Relaxed structures: LaScGe

Films of LaScGe with (100) faces were cut to different thicknesses. Each has the bulk's composition, and bare surfaces. Indices refer to the conventional cell of the ordered crystal (I4/mmm). The in-plane lattice was held at the bulk's, and all atoms relaxed.

LaScGe (I4/mmm), relaxed in r2SCAN (VASP):
{"group": "I4/mmm", "cell": {"a": 4.378, "c": 16.227}, "sites": [["Ge", "4e", 0, 0, 0.1187], ["La", "4e", 0, 0, 0.3231], ["Sc", "4c", 0, 0.5, 0]]}

The (100) surface of LaScGe (I4/mmm), 4.3 Å film, relaxed in r2SCAN (VASP):
12
Lattice="16.2269 0 0 0 4.3777 0 0 0 15.154" pbc="T T F"
Sc 0 0 6.101
La 3.073 2.189 6.247
La 13.154 2.189 6.247
Sc 8.113 0 6.838
Ge 6.153 2.189 7.204
Ge 10.074 2.189 7.204
Ge 1.961 0 7.95
Ge 14.266 0 7.95
Sc 0 2.189 8.316
La 5.04 0 8.907
La 11.187 0 8.907
Sc 8.113 2.189 9.053

The (100) surface of LaScGe (I4/mmm), 4.3 Å film, relaxed in PBEsol (VASP):
12
Lattice="16.0312 0 0 0 4.3078 0 0 0 15.154" pbc="T T F"
Sc 0 0 6.126
La 3.053 2.154 6.274
La 12.979 2.154 6.274
Sc 8.016 0 6.811
Ge 6.092 2.154 7.179
Ge 9.94 2.154 7.179
Ge 1.924 0 7.975
Ge 14.107 0 7.975
Sc 0 2.154 8.343
La 4.963 0 8.88
La 11.068 0 8.88
Sc 8.016 2.154 9.028

The (100) surface of LaScGe (I4/mmm), 6.5 Å film, relaxed in r2SCAN (VASP):
18
Lattice="16.2269 0 0 0 4.3777 0 0 0 17.3081" pbc="T T F"
Sc 8.113 0 6.184
Sc 0 0 6.587
La 2.995 2.189 6.558
Ge 6.231 2.189 6.59
Ge 9.996 2.189 6.59
La 13.232 2.189 6.558
Ge 1.997 0 8.654
La 5.332 0 8.654
La 10.895 0 8.654
Ge 14.23 0 8.654
Sc 0 2.189 8.654
Sc 8.113 2.189 8.654
Sc 0 0 10.721
Ge 6.231 2.189 10.718
Ge 9.996 2.189 10.718
La 2.995 2.189 10.75
La 13.232 2.189 10.75
Sc 8.113 0 11.124

The (100) surface of LaScGe (I4/mmm), 6.5 Å film, relaxed in PBEsol (VASP):
18
Lattice="16.0312 0 0 0 4.3078 0 0 0 17.3081" pbc="T T F"
Sc 8.016 0 6.195
Sc 0 0 6.594
La 2.957 2.154 6.624
Ge 6.159 2.154 6.611
Ge 9.872 2.154 6.611
La 13.075 2.154 6.624
Ge 1.956 0 8.654
La 5.22 0 8.654
La 10.811 0 8.654
Ge 14.076 0 8.654
Sc 0 2.154 8.654
Sc 8.016 2.154 8.654
Sc 0 0 10.714
La 2.957 2.154 10.684
Ge 6.159 2.154 10.697
Ge 9.872 2.154 10.697
La 13.075 2.154 10.684
Sc 8.016 0 11.113

The (100) surface of LaScGe (I4/mmm), 8.6 Å film, relaxed in r2SCAN (VASP):
24
Lattice="16.2269 0 0 0 4.3777 0 0 0 19.4621" pbc="T T F"
Sc 0 0 6.073
La 3.074 2.189 6.272
La 13.153 2.189 6.272
Sc 8.113 0 6.66
Ge 6.201 2.189 6.982
Ge 10.026 2.189 6.982
Ge 1.954 0 8.177
Ge 14.273 0 8.177
Sc 0 2.189 8.196
La 5.256 0 8.93
La 10.971 0 8.93
Sc 8.113 2.189 8.989
Sc 0 0 10.473
La 2.857 2.189 10.532
La 13.369 2.189 10.532
Sc 8.113 0 11.266
Ge 6.16 2.189 11.285
Ge 10.067 2.189 11.285
Ge 1.913 0 12.48
Ge 14.314 0 12.48
Sc 0 2.189 12.802
La 5.039 0 13.19
La 11.187 0 13.19
Sc 8.113 2.189 13.39

The (100) surface of LaScGe (I4/mmm), 8.6 Å film, relaxed in PBEsol (VASP):
24
Lattice="16.0312 0 0 0 4.3078 0 0 0 19.4621" pbc="T T F"
Sc 0 0 6.115
La 3.078 2.154 6.324
La 12.953 2.154 6.324
Sc 8.016 0 6.744
Ge 6.12 2.154 7.048
Ge 9.911 2.154 7.048
Ge 1.94 0 8.168
Ge 14.091 0 8.168
Sc 0 2.154 8.197
La 5.163 0 8.991
La 10.868 0 8.991
Sc 8.016 2.154 9.049
Sc 0 0 10.414
La 2.853 2.154 10.471
La 13.179 2.154 10.471
Sc 8.016 0 11.265
Ge 6.076 2.154 11.295
Ge 9.955 2.154 11.295
Ge 1.895 0 12.414
Ge 14.136 0 12.414
Sc 0 2.154 12.718
La 4.937 0 13.138
La 11.094 0 13.138
Sc 8.016 2.154 13.348
